Monoclinic MgCu5 from first principles

The starting structure is a calculated one from the Alexandria database (agm005546260).

Method
The geometry is from r2SCAN (our DFT code, 500 eV cutoff) under symmetry constraints. Values from PBEsol (our DFT code) and the machine-learned potential PET-OMAD-S follow a separate relaxation.

Computing times, on virtual CPUs of a shared AMD EPYC server
Method | k-points | One run
r2SCAN (our DFT code) | 12×12×8 | 2 min on 1 CPU
r2SCAN (VASP) | 12×12×8 | not given
PBEsol (our DFT code) | 12×12×8 | 82 s on 1 CPU
r2SCAN+D3(BJ)-ATM (our DFT code) | 12×12×8 | 65 s on 2 CPUs
HSE06 (our DFT code) | 11×11×8 | 56 s on 12 CPUs
PET-OMAD-S | n/a | under 1 s on 1 CPU
One run is the wall time to compute the 6-atom cell from scratch, at fixed geometry with those k-points, plus any analysis of its bands, orbitals and charges, which differs between methods.

The density of states is a broadened average over interpolated bands, and can be 20% or more from the value at the Fermi level itself.

Structure
The crystal is monoclinic (C2/m). Its primitive cell in extended XYZ format, in Å:
6
Lattice="4.1115 -1.8433 -0.0103 4.1115 1.8433 -0.0103 -1.6518 0 4.9138" pbc="T T T"
Mg 0 0 0
Cu -0.826 0 2.457
Cu 1.593 0 3.224
Cu 4.978 0 1.669
Cu 2.466 0 0.867
Cu 4.105 0 4.026

Properties
Property | Method and value
Formation energy (eV/atom) | r2SCAN gives −0.013, PBEsol gives −0.018, PET-OMAD-S gives −0.019
Volume per atom (Å³) | r2SCAN gives 12.40, PBEsol gives 12.27, PET-OMAD-S gives 12.29
Bulk modulus (GPa) | PBEsol gives 128, PET-OMAD-S gives 117
Density of states at E_F (states/eV per atom) | r2SCAN gives 0.30, PBEsol gives 0.32
Shear modulus (GPa) | PBEsol gives 44, PET-OMAD-S gives 46
Debye temperature from elasticity (K) | PBEsol gives 346, PET-OMAD-S gives 353
Highest phonon at Γ (cm⁻¹) | PBEsol gives 327, PET-OMAD-S gives 319

It has no band gap in r2SCAN. It has none in HSE06 either. The force field EAM has no result, as it relaxes the parent to another structure.

Stability
At 0 K, PBEsol finds no imaginary vibration at the zone centre.